Crystal record: La2GaAlO6 (P4/mbm)

La2GaAlO6 was modelled from La2GaAlO6 (I4/m; itself made from LaAlO3 by substitution) by rearranging the Al and Ga atoms into a pattern of space group P4/mbm.

How was it computed?
We optimised the atoms and lattice with plane-wave PBEsol in VASP, keeping the symmetry. For comparison we relaxed it with the machine-learned potential MACE-MPA-0.

Computing times, on virtual CPUs of a shared server
Method | k-points | One run
PBEsol (VASP) | 4×4×3 | 4.5 min on 2 CPUs
MACE-MPA-0 | n/a | 1.1 s on 1 CPU
One run is the wall time to compute the 20-atom cell from scratch, at fixed geometry with those k-points, plus any analysis of its bands, orbitals and charges, which differs between methods.

Where are the atoms?
The crystal is tetragonal (P4/mbm). Its primitive cell in fractional coordinates:
a, b, c = 5.388, 5.388, 7.726 Å; α, β, γ = 90°, 90°, 90°
O 0.7215 0.212 0.5
O 0.1999 0.6904 0
O 0.8096 0.3001 0
O 0.288 0.7785 0.5
O 0.6999 0.8001 0
O 0.2215 0.2785 0.5
O 0.788 0.712 0.5
O 0.3096 0.1904 0
O 0.0048 0.9952 0.2564
O 0.5048 0.4952 0.7436
O 0.0048 0.9952 0.7436
O 0.5048 0.4952 0.2564
Al 0.0048 0.9952 0.5
Al 0.5048 0.4952 0.5
Ga 0.5048 0.4952 0
Ga 0.0048 0.9952 0
La 0.0048 0.4952 0.2547
La 0.5048 0.9952 0.7453
La 0.5048 0.9952 0.2547
La 0.0048 0.4952 0.7453

What does the calculation predict?
Property | Method and value
Band gap (eV) | PBEsol gives 3.47
Formation energy (eV/atom) | PBEsol gives −3.125, MACE-MPA-0 gives −3.142
Volume per atom (Å³) | PBEsol gives 11.21, MACE-MPA-0 gives 11.62
Harmonic-mean electron mass (m_e) | PBEsol gives 0.594

In PBEsol the gap is direct in this ordered cell; the valence edge is mainly O p; the conduction edge is mainly La d. The hybrid PBE0@PBE in the program GPAW has no result, as it didn't converge within the allowed steps.

What is known of its stability?
At 0 K, MACE-MPA-0 finds it unstable, with imaginary vibration at the zone centre (down to 100i cm⁻¹).